Relaxed structures: Pd5AuSn3

In Pd5AuSn3 at 2.5 GPa, every Sn atom was replaced by Ge, In or Sb. Each began in the structure of Pd5AuSn3, and the atoms and the lattice relaxed at 2.5 GPa within its symmetry.

Pd5AuSn3 (P63/mcm), at 2.5 GPa, relaxed in vdW-DF2 (VASP):
{"group": "P6_3/mcm", "cell": {"a": 8.266, "c": 5.86}, "sites": [["Au", "2b", 0, 0, 0], ["Pd", "4d", "1/3", "2/3", 0], ["Pd", "6g", 0, 0.3015, 0.25], ["Sn", "6g", 0, 0.3678, 0.75]]}

Pd5AuGe3 (P63/mcm), at 2.5 GPa, relaxed in r2SCAN (our DFT code):
{"group": "P6_3/mcm", "cell": {"a": 7.435, "c": 5.704}, "sites": [["Au", "2b", 0, 0, 0], ["Ge", "6g", 0, 0.3601, 0.75], ["Pd", "4d", "1/3", "2/3", 0], ["Pd", "6g", 0, 0.3134, 0.25]]}

Pd5AuGe3 (P63/mcm), at 2.5 GPa, relaxed in PBEsol (our DFT code):
{"group": "P6_3/mcm", "cell": {"a": 7.406, "c": 5.627}, "sites": [["Au", "2b", 0, 0, 0], ["Ge", "6g", 0, 0.3584, 0.75], ["Pd", "4d", "1/3", "2/3", 0], ["Pd", "6g", 0, 0.3146, 0.25]]}

Pd5AuGe3 (P63/mcm), at 2.5 GPa, relaxed in vdW-DF2 (VASP):
{"group": "P6_3/mcm", "cell": {"a": 7.733, "c": 6.128}, "sites": [["Au", "2b", 0, 0, 0], ["Ge", "6g", 0, 0.367, 0.75], ["Pd", "4d", "1/3", "2/3", 0], ["Pd", "6g", 0, 0.3082, 0.25]]}

Pd5AuGe3 (P63/mcm), at 2.5 GPa, relaxed in HSE06 (our DFT code):
{"group": "P6_3/mcm", "cell": {"a": 7.415, "c": 5.689}, "sites": [["Au", "2b", 0, 0, 0], ["Ge", "6g", 0, 0.3599, 0.75], ["Pd", "4d", "1/3", "2/3", 0], ["Pd", "6g", 0, 0.3137, 0.25]]}

Pd5AuIn3 (P63/mcm), at 2.5 GPa, relaxed in r2SCAN (our DFT code):
{"group": "P6_3/mcm", "cell": {"a": 7.873, "c": 5.604}, "sites": [["Au", "2b", 0, 0, 0], ["In", "6g", 0, 0.3585, 0.75], ["Pd", "4d", "1/3", "2/3", 0], ["Pd", "6g", 0, 0.3108, 0.25]]}

Pd5AuIn3 (P63/mcm), at 2.5 GPa, relaxed in PBEsol (our DFT code):
{"group": "P6_3/mcm", "cell": {"a": 7.824, "c": 5.554}, "sites": [["Au", "2b", 0, 0, 0], ["In", "6g", 0, 0.3576, 0.75], ["Pd", "4d", "1/3", "2/3", 0], ["Pd", "6g", 0, 0.3113, 0.25]]}

Pd5AuIn3 (P63/mcm), at 2.5 GPa, relaxed in vdW-DF2 (VASP):
{"group": "P6_3/mcm", "cell": {"a": 8.218, "c": 5.853}, "sites": [["Au", "2b", 0, 0, 0], ["In", "6g", 0, 0.3631, 0.75], ["Pd", "4d", "1/3", "2/3", 0], ["Pd", "6g", 0, 0.3067, 0.25]]}

Pd5AuIn3 (P63/mcm), at 2.5 GPa, relaxed in HSE06 (our DFT code):
{"group": "P6_3/mcm", "cell": {"a": 7.871, "c": 5.617}, "sites": [["Au", "2b", 0, 0, 0], ["In", "6g", 0, 0.3586, 0.75], ["Pd", "4d", "1/3", "2/3", 0], ["Pd", "6g", 0, 0.3107, 0.25]]}

Pd5AuSb3 (P63/mcm), at 2.5 GPa, relaxed in r2SCAN (our DFT code):
{"group": "P6_3/mcm", "cell": {"a": 8.004, "c": 5.694}, "sites": [["Au", "2b", 0, 0, 0], ["Pd", "4d", "1/3", "2/3", 0], ["Pd", "6g", 0, 0.3021, 0.25], ["Sb", "6g", 0, 0.3675, 0.75]]}

Pd5AuSb3 (P63/mcm), at 2.5 GPa, relaxed in PBEsol (our DFT code):
{"group": "P6_3/mcm", "cell": {"a": 7.948, "c": 5.628}, "sites": [["Au", "2b", 0, 0, 0], ["Pd", "4d", "1/3", "2/3", 0], ["Pd", "6g", 0, 0.3035, 0.25], ["Sb", "6g", 0, 0.3657, 0.75]]}

Pd5AuSb3 (P63/mcm), at 2.5 GPa, relaxed in vdW-DF2 (VASP):
{"group": "P6_3/mcm", "cell": {"a": 8.373, "c": 5.946}, "sites": [["Au", "2b", 0, 0, 0], ["Pd", "4d", "1/3", "2/3", 0], ["Pd", "6g", 0, 0.3019, 0.25], ["Sb", "6g", 0, 0.3704, 0.75]]}

Pd5AuSb3 (P63/mcm), at 2.5 GPa, relaxed in HSE06 (our DFT code):
{"group": "P6_3/mcm", "cell": {"a": 7.96, "c": 5.7}, "sites": [["Au", "2b", 0, 0, 0], ["Pd", "4d", "1/3", "2/3", 0], ["Pd", "6g", 0, 0.3025, 0.25], ["Sb", "6g", 0, 0.367, 0.75]]}
